Crystal record: LaYCoIn (Cmc21)

LaYCoIn was modelled from La2CoIn (Cmcm) by replacing 50% of the La by Y in an ordered pattern.

Method
r2SCAN: meta-GGA DFT (VASP), gave the structure
PBEsol: plane-wave DFT (VASP), relaxed for itself
PET-OMat-S: machine-learned potential, relaxed for itself
vdW-DF2: plane-wave DFT (VASP), at the r2SCAN geometry

Computing times, on virtual CPUs of a shared Intel Xeon server
Method | k-points | One run
r2SCAN (VASP) | 10×6×10 | not given
r2SCAN (GPAW) | 10×6×10 | 98 min on 8 CPUs
PBEsol (VASP) | 10×6×10 | not given
vdW-DF2 (VASP) | 10×6×10 | not given
PET-OMat-S | n/a | under 1 s on 1 CPU
PBEsol+DMFT (w2dynamics) | 10×6×10 | not given
One run is the wall time to compute the 8-atom cell from scratch, at fixed geometry with those k-points, plus any analysis of its bands, orbitals and charges, which differs between methods. DMFT's k-points and times are for primitive cells, which can have fewer atoms, and one run covers its bands and all the iterations of its loop.

The properties listed below are for a state with no moment on Co. vdW-DF2 is the second nonlocal van der Waals functional, made for molecules. The density of states is a broadened average over interpolated bands, and can be 20% or more from the value at the Fermi level itself.

Properties
Method | Formation energy (eV/atom) | Volume per atom (Å³) | Bulk modulus (GPa) | Density of states within 0.4 eV of E_F (states/eV per atom)
r2SCAN | −0.269 | 25.25 | n/a | 0.65
PBEsol | −0.292 | 24.21 | n/a | 0.74
PET-OMat-S | −0.295 | 25.65 | 50 | n/a
vdW-DF2 | n/a | n/a | n/a | 0.73

It has no band gap in r2SCAN. Dynamical mean-field theory (PBEsol+DMFT in w2dynamics; U = 7.3 eV and J = 0.88 eV on Co d; no 4f states) describes the paramagnet at 600 K. Such results depend on U and J. The paramagnet is a Fermi liquid. It has a mass enhancement of 1.1 and no large unscreened d moment.

Stability
At 0 K, PET-OMat-S finds no imaginary vibration in a supercell of 16 atoms. Its r2SCAN energy of mixing from La2CoIn and Y2CoIn in the Cmcm structure is −4 meV/atom.

Structure
The crystal is orthorhombic (Cmc21). Its primitive cell in POSCAR format:
LaYCoIn
1.0
3.7826 0 0
0 0 7.0579
1.8913 -7.5665 0
Co In Y La
2 2 2 2
Direct
0.3158 0.736 0.3685
0.6842 0.236 0.6315
0.4962 0.7542 0.0076
0.5038 0.2542 0.9924
0.1353 0.5052 0.7294
0.8647 0.0052 0.2706
0.8435 0.5046 0.313
0.1565 0.0046 0.687